Relaxed structures: TiCu4

In TiCu4, one Ti atom in 6 was replaced by Mg or Mo. All runs used one cell of 30 atoms, in which the atoms and the lattice relaxed.

TiCu4 (I4/m), relaxed in r2SCAN:
{"group": "I4/m", "cell": {"a": 5.815, "c": 3.643}, "sites": [["Cu", "8h", 0.0991, 0.6982, 0.5], ["Ti", "2a", 0, 0, 0]]}

TiCu4 (started in I4/m), relaxed in HSE06:
{"group": "C2/m", "cell": {"a": 8.364, "b": 3.611, "c": 5.914, "beta": 134.99}, "sites": [["Cu", "4i", 0.1015, 0.5, 0.8003], ["Cu", "4i", 0.1987, 0, 0.5973], ["Ti", "2a", 0, 0, 0]]}

Mg substituting for Ti in TiCu4 (I4/m), 1 in 6, relaxed in r2SCAN:
{"group": "C2/m", "cell": {"a": 8.254, "b": 10.845, "c": 8.269, "beta": 90.04}, "sites": [["Cu", "4i", 0.1009, 0.5, 0.7996], ["Cu", "4i", 0.1024, 0, 0.3007], ["Cu", "4i", 0.1982, 0.5, 0.1016], ["Cu", "4i", 0.2013, 0, 0.6018], ["Cu", "8j", 0.1015, 0.3328, 0.2995], ["Cu", "8j", 0.1024, 0.1667, 0.7981], ["Cu", "8j", 0.2003, 0.3336, 0.6012], ["Cu", "8j", 0.2022, 0.1678, 0.1031], ["Mg", "2a", 0, 0, 0], ["Ti", "2d", 0, 0.5, 0.5], ["Ti", "4g", 0, 0.331, 0], ["Ti", "4h", 0, 0.1658, 0.5]]}

Mg substituting for Ti in TiCu4 (I4/m), 1 in 6, relaxed in HSE06:
{"group": "C2/m", "cell": {"a": 8.354, "b": 10.877, "c": 8.373, "beta": 90.08}, "sites": [["Cu", "4i", 0.0995, 0.5, 0.7995], ["Cu", "4i", 0.1014, 0, 0.3005], ["Cu", "4i", 0.1982, 0.5, 0.1005], ["Cu", "4i", 0.2017, 0, 0.6006], ["Cu", "8j", 0.1005, 0.3327, 0.2993], ["Cu", "8j", 0.1016, 0.1667, 0.7976], ["Cu", "8j", 0.2006, 0.3337, 0.6004], ["Cu", "8j", 0.2026, 0.168, 0.1024], ["Mg", "2a", 0, 0, 0], ["Ti", "2d", 0, 0.5, 0.5], ["Ti", "4g", 0, 0.3306, 0], ["Ti", "4h", 0, 0.1656, 0.5]]}

Mo substituting for Ti in TiCu4 (I4/m), 1 in 6, relaxed in r2SCAN:
{"group": "C2/m", "cell": {"a": 8.107, "b": 11.254, "c": 8.111, "beta": 90.05}, "sites": [["Cu", "4i", 0.1009, 0, 0.3005], ["Cu", "4i", 0.1016, 0.5, 0.8016], ["Cu", "4i", 0.1985, 0, 0.6002], ["Cu", "4i", 0.1995, 0.5, 0.1027], ["Cu", "8j", 0.1019, 0.3337, 0.3018], ["Cu", "8j", 0.1055, 0.1672, 0.8014], ["Cu", "8j", 0.198, 0.1664, 0.1045], ["Cu", "8j", 0.1988, 0.3332, 0.6028], ["Mo", "2a", 0, 0, 0], ["Ti", "2d", 0, 0.5, 0.5], ["Ti", "4g", 0, 0.3326, 0], ["Ti", "4h", 0, 0.1679, 0.5]]}

Mo substituting for Ti in TiCu4 (I4/m), 1 in 6, relaxed in HSE06:
{"group": "C2/m", "cell": {"a": 8.207, "b": 11.253, "c": 8.214, "beta": 90.04}, "sites": [["Cu", "4i", 0.0994, 0, 0.2994], ["Cu", "4i", 0.1006, 0.5, 0.8015], ["Cu", "4i", 0.1985, 0, 0.5987], ["Cu", "4i", 0.2008, 0.5, 0.1019], ["Cu", "8j", 0.1003, 0.3339, 0.3014], ["Cu", "8j", 0.1046, 0.1677, 0.8007], ["Cu", "8j", 0.1982, 0.1664, 0.1033], ["Cu", "8j", 0.1995, 0.3333, 0.6014], ["Mo", "2a", 0, 0, 0], ["Ti", "2d", 0, 0.5, 0.5], ["Ti", "4g", 0, 0.3326, 0], ["Ti", "4h", 0, 0.1683, 0.5]]}
